Relaxed structures: FeCu2Ga4

Biaxial strain was applied to FeCu2Ga4 in the (100) plane. Positive strain is tensile. Indices refer to the conventional cell of the ordered crystal (I4/mmm). The atoms and the rest of the lattice relaxed, so that the only stress is the imposed one.

FeCu2Ga4 (I4/mmm), relaxed in SG4 (VASP):
{"group": "I4/mmm", "cell": {"a": 4.016, "c": 11.95}, "sites": [["Cu", "4e", 0, 0, 0.2388], ["Fe", "2a", 0, 0, 0], ["Ga", "8g", 0, 0.5, 0.1118]]}

FeCu2Ga4 (I4/mmm), relaxed in HSE06 (our DFT code):
{"group": "I4/mmm", "cell": {"a": 4.02, "c": 12.212}, "sites": [["Cu", "4e", 0, 0, 0.2369], ["Fe", "2a", 0, 0, 0], ["Ga", "8g", 0, 0.5, 0.1091]]}

FeCu2Ga4 (I4/mmm), -1% biaxial strain in the (100) plane, relaxed in r2SCAN (our DFT code):
{"group": "Immm", "cell": {"a": 3.986, "b": 4.053, "c": 11.84}, "sites": [["Cu", "4i", 0, 0, 0.2385], ["Fe", "2a", 0, 0, 0], ["Ga", "4j", 0, 0.5, 0.1117], ["Ga", "4j", 0, 0.5, 0.3876]]}

FeCu2Ga4 (I4/mmm), -1% biaxial strain in the (100) plane, relaxed in PBEsol (our DFT code):
{"group": "Immm", "cell": {"a": 3.974, "b": 4.043, "c": 11.808}, "sites": [["Cu", "4i", 0, 0, 0.2389], ["Fe", "2a", 0, 0, 0], ["Ga", "4j", 0, 0.5, 0.112], ["Ga", "4j", 0, 0.5, 0.3872]]}

FeCu2Ga4 (I4/mmm), -1% biaxial strain in the (100) plane, relaxed in SG4 (VASP):
{"group": "Immm", "cell": {"a": 3.976, "b": 4.045, "c": 11.831}, "sites": [["Cu", "4i", 0, 0, 0.2392], ["Fe", "2a", 0, 0, 0], ["Ga", "4j", 0, 0.5, 0.1117], ["Ga", "4j", 0, 0.5, 0.3875]]}

FeCu2Ga4 (I4/mmm), -1% biaxial strain in the (100) plane, relaxed in HSE06 (our DFT code):
{"group": "Immm", "cell": {"a": 3.98, "b": 4.044, "c": 12.091}, "sites": [["Cu", "4i", 0, 0, 0.2373], ["Fe", "2a", 0, 0, 0], ["Ga", "4j", 0, 0.5, 0.1091], ["Ga", "4j", 0, 0.5, 0.39]]}

FeCu2Ga4 (I4/mmm), -2% biaxial strain in the (100) plane, relaxed in r2SCAN (our DFT code):
{"group": "Immm", "cell": {"a": 3.946, "b": 4.081, "c": 11.72}, "sites": [["Cu", "4i", 0, 0, 0.2392], ["Fe", "2a", 0, 0, 0], ["Ga", "4j", 0, 0.5, 0.1116], ["Ga", "4j", 0, 0.5, 0.3869]]}

FeCu2Ga4 (I4/mmm), -2% biaxial strain in the (100) plane, relaxed in PBEsol (our DFT code):
{"group": "Immm", "cell": {"a": 3.934, "b": 4.073, "c": 11.689}, "sites": [["Cu", "4i", 0, 0, 0.2395], ["Fe", "2a", 0, 0, 0], ["Ga", "4j", 0, 0.5, 0.1118], ["Ga", "4j", 0, 0.5, 0.3866]]}

FeCu2Ga4 (I4/mmm), -2% biaxial strain in the (100) plane, relaxed in SG4 (VASP):
{"group": "Immm", "cell": {"a": 3.936, "b": 4.074, "c": 11.711}, "sites": [["Cu", "4i", 0, 0, 0.2398], ["Fe", "2a", 0, 0, 0], ["Ga", "4j", 0, 0.5, 0.1116], ["Ga", "4j", 0, 0.5, 0.3867]]}

FeCu2Ga4 (I4/mmm), -2% biaxial strain in the (100) plane, relaxed in HSE06 (our DFT code):
{"group": "Immm", "cell": {"a": 3.94, "b": 4.069, "c": 11.969}, "sites": [["Cu", "4i", 0, 0, 0.2378], ["Fe", "2a", 0, 0, 0], ["Ga", "4j", 0, 0.5, 0.1092], ["Ga", "4j", 0, 0.5, 0.3892]]}

FeCu2Ga4 (I4/mmm), -3% biaxial strain in the (100) plane, relaxed in r2SCAN (our DFT code):
{"group": "Immm", "cell": {"a": 3.906, "b": 4.112, "c": 11.6}, "sites": [["Cu", "4i", 0, 0, 0.2399], ["Fe", "2a", 0, 0, 0], ["Ga", "4j", 0, 0.5, 0.1115], ["Ga", "4j", 0, 0.5, 0.3862]]}

FeCu2Ga4 (I4/mmm), -3% biaxial strain in the (100) plane, relaxed in PBEsol (our DFT code):
{"group": "Immm", "cell": {"a": 3.894, "b": 4.104, "c": 11.569}, "sites": [["Cu", "4i", 0, 0, 0.2402], ["Fe", "2a", 0, 0, 0], ["Ga", "4j", 0, 0.5, 0.1116], ["Ga", "4j", 0, 0.5, 0.3858]]}

FeCu2Ga4 (I4/mmm), -3% biaxial strain in the (100) plane, relaxed in SG4 (VASP):
{"group": "Immm", "cell": {"a": 3.896, "b": 4.105, "c": 11.592}, "sites": [["Cu", "4i", 0, 0, 0.2405], ["Fe", "2a", 0, 0, 0], ["Ga", "4j", 0, 0.5, 0.1114], ["Ga", "4j", 0, 0.5, 0.386]]}

FeCu2Ga4 (I4/mmm), -3% biaxial strain in the (100) plane, relaxed in HSE06 (our DFT code):
{"group": "Immm", "cell": {"a": 3.9, "b": 4.095, "c": 11.846}, "sites": [["Cu", "4i", 0, 0, 0.2385], ["Fe", "2a", 0, 0, 0], ["Ga", "4j", 0, 0.5, 0.1091], ["Ga", "4j", 0, 0.5, 0.3885]]}

FeCu2Ga4 (I4/mmm), -3% biaxial strain in the (100) plane, other dimensions held, relaxed in r2SCAN (our DFT code):
{"group": "Immm", "cell": {"a": 3.906, "b": 4.027, "c": 11.6}, "sites": [["Cu", "4i", 0, 0, 0.2403], ["Fe", "2a", 0, 0, 0], ["Ga", "4j", 0, 0.5, 0.1119], ["Ga", "4j", 0, 0.5, 0.3866]]}

FeCu2Ga4 (I4/mmm), -3% biaxial strain in the (100) plane, other dimensions held, relaxed in PBEsol (our DFT code):
{"group": "Immm", "cell": {"a": 3.894, "b": 4.014, "c": 11.569}, "sites": [["Cu", "4i", 0, 0, 0.2405], ["Fe", "2a", 0, 0, 0], ["Ga", "4j", 0, 0.5, 0.1121], ["Ga", "4j", 0, 0.5, 0.3863]]}

FeCu2Ga4 (I4/mmm), -3% biaxial strain in the (100) plane, other dimensions held, relaxed in SG4 (VASP):
{"group": "Immm", "cell": {"a": 3.896, "b": 4.016, "c": 11.592}, "sites": [["Cu", "4i", 0, 0, 0.2407], ["Fe", "2a", 0, 0, 0], ["Ga", "4j", 0, 0.5, 0.1119], ["Ga", "4j", 0, 0.5, 0.3865]]}

FeCu2Ga4 (I4/mmm), -3% biaxial strain in the (100) plane, other dimensions held, relaxed in HSE06 (our DFT code):
{"group": "Immm", "cell": {"a": 3.9, "b": 4.02, "c": 11.846}, "sites": [["Cu", "4i", 0, 0, 0.2389], ["Fe", "2a", 0, 0, 0], ["Ga", "4j", 0, 0.5, 0.1097], ["Ga", "4j", 0, 0.5, 0.3887]]}
